Computed properties of Al7PAs4Sb2 (R3m)

This crystal was built from Ga7PAs4Sb2 (R3m; itself made from GaAs by substitution) by replacing Ga by Al.

Method
Structure relaxed by r2SCAN in our DFT code. Also run on that structure: the hybrid HSE06 (VASP).

Computing times, on virtual CPUs of a shared AMD EPYC server
Method | k-points | One run
r2SCAN (our DFT code) | 7×7×7 | 3.3 min on 1 CPU
HSE06 (VASP) | 4×4×4 | not given
r2SCAN0+SOC (our DFT code) | 4×4×4 | 4.5 min on 16 CPUs
One run is the wall time to compute the 14-atom cell from scratch, at fixed geometry with those k-points, plus any analysis of its bands, orbitals and charges, which differs between methods.

Spin-orbit coupling is left out of the properties listed below, though the crystal holds Sb. The formation energy's elemental references include orthorhombic P. For the thermal conductivity, force constants were fitted to randomly displaced supercells, with k-meshes of their own, for the phonons' Boltzmann equation with three-phonon, four-phonon and isotope scattering. The crystal is perfect, ordered and at its 0 K volume, and conduction and scattering by electrons are left out. With r2SCAN or PBEsol, half of about 90 measured crystals came within a fifth and nine in ten within a factor of 2, not counting the softest and most anharmonic, for which no value is given. A random alloy can conduct several times less than an ordered one, and tens of times less if its masses differ widely. A learned potential lacks long-range dipole forces, and is typically 10 to 25% from DFT.

Structure
data_Al7PAs4Sb2
_symmetry_space_group_name_H-M 'R3m'
_symmetry_Int_Tables_number 160
_cell_length_a 4.093
_cell_length_b 4.093
_cell_length_c 70.37
_cell_angle_alpha 90
_cell_angle_beta 90
_cell_angle_gamma 120
loop_
_atom_site_label
_atom_site_fract_x
_atom_site_fract_y
_atom_site_fract_z
P1 0 0 0.0358
Al1 0 0 0.002
Al2 0 0 0.7124
Al3 0 0 0.4252
Al4 0 0 0.1444
Al5 0 0 0.8572
Al6 0 0 0.57
Al7 0 0 0.2892
As1 0 0 0.7474
As2 0 0 0.1794
As3 0 0 0.8922
As4 0 0 0.3241
Sb1 0 0 0.463
Sb2 0 0 0.6077

Stability
At 0 K, r2SCAN finds no imaginary vibration at the zone centre.

Properties
Method | Band gap (eV) | Formation energy (eV/atom) | Volume per atom (Å³) | Mean lattice thermal conductivity at 300 K (W/(m K))
r2SCAN | 0.87 | −0.499 | 24.31 | 35.8
HSE06 | 1.19 | n/a | n/a | n/a

In r2SCAN the gap is indirect; the valence edge is mainly Sb p. r2SCAN0 typically makes a semiconductor's gap 0.7 eV too wide. The hybrid r2SCAN0+SOC in our DFT code disagrees on the band gap, giving 1.76 eV. PBEsol in our DFT code disagrees on the formation energy, giving −0.326 eV/atom.